Relaxed structures: CaGe2

The crystal structure of CaGe2 was changed from R-3m to C2/m, MoSi2 type or P-3m1. The composition was held, and the atoms and the lattice relaxed within each structure's symmetry.

CaGe2 (R-3m), relaxed in PBE (VASP):
{"group": "R-3m", "cell": {"a": 4.053, "c": 30.404}, "sites": [["Ca", "6c", 0, 0, 0.0805], ["Ge", "6c", 0, 0, 0.1851], ["Ge", "6c", 0, 0, 0.3504]]}

CaGe2 (Cmmm), relaxed in PBE (VASP):
{"group": "Cmmm", "cell": {"a": 4.628, "b": 7.281, "c": 4.233}, "sites": [["Ca", "2a", 0, 0, 0], ["Ge", "4j", 0, 0.328, 0.5]]}

CaGe2 (I4/mmm), relaxed in PBE (VASP):
{"group": "I4/mmm", "cell": {"a": 3.585, "c": 10.444}, "sites": [["Ca", "2a", 0, 0, 0], ["Ge", "4e", 0, 0, 0.2992]]}

CaGe2 (P-3m1), relaxed in PBE (VASP):
{"group": "P-3m1", "cell": {"a": 4.069, "c": 4.938}, "sites": [["Ca", "1a", 0, 0, 0], ["Ge", "2d", "1/3", "2/3", 0.3944]]}
